Crystal record: BaGaGeSb3 (P21/m)

BaGaGeSb3 was built from BaGaSnSb3 (P21/m) by replacing Sn by Ge.

VASP relaxed the cell in r2SCAN, with PBE PAW potentials (Ga_d, Ge_d, Sb, Ba_sv_GW), a 520 eV cutoff, Gaussian smearing of 0.1 eV. That geometry also served for the hybrid HSE06 (VASP). A copy was also relaxed with PBEsol (GPAW) and the machine-learned potential PET-OMat-S.

Computing times, on virtual CPUs of a shared AMD EPYC server
Method | k-points | One run
r2SCAN (VASP) | 4×8×4 | not given
PBEsol (GPAW) | 4×8×4 | 5.2 min on 8 CPUs
MS2 (VASP) | 4×8×4 | not given
HSE06 (VASP) | 4×8×4 | not given
PET-OMat-S | n/a | under 1 s on 1 CPU
One run is the wall time to compute the 12-atom cell from scratch, at fixed geometry with those k-points, plus any analysis of its bands, orbitals and charges, which differs between methods. HSE06 (VASP) takes its exact exchange from every second k-point along each axis.

HSE06 tends to make a metal's bands too wide and its moments too large, so a GGA is often nearer to measurement. The density of states is a broadened average over interpolated bands, and can be 20% or more from the value at the Fermi level itself.

The crystal is monoclinic (P21/m). Its primitive cell in fractional coordinates:
a, b, c = 9.345, 4.395, 9.484 Å; α, β, γ = 90°, 98.27°, 90°
Ga 0.8483 0.75 0.4655
Ga 0.1517 0.25 0.5345
Ge 0.3759 0.75 0.8749
Ge 0.6241 0.25 0.1251
Sb 0.102 0.75 0.6875
Sb 0.898 0.25 0.3125
Sb 0.5492 0.75 0.4168
Sb 0.4508 0.25 0.5832
Sb 0.6721 0.75 0.9636
Sb 0.3279 0.25 0.0364
Ba 0.184 0.75 0.266
Ba 0.816 0.25 0.734

Method | Formation energy (eV/atom) | Volume per atom (Å³) | Bulk modulus (GPa) | Density of states within 0.4 eV of E_F (states/eV per atom)
r2SCAN | −0.345 | 32.12 | n/a | 0.17
HSE06 | n/a | n/a | n/a | 0.12
PBEsol | −0.289 | 29.67 | n/a | 0.26
PET-OMat-S | −0.267 | 31.81 | 28 | n/a

It has no band gap in r2SCAN. It has none in HSE06 either.

At 0 K, PET-OMat-S finds no imaginary vibration in a supercell of 48 atoms.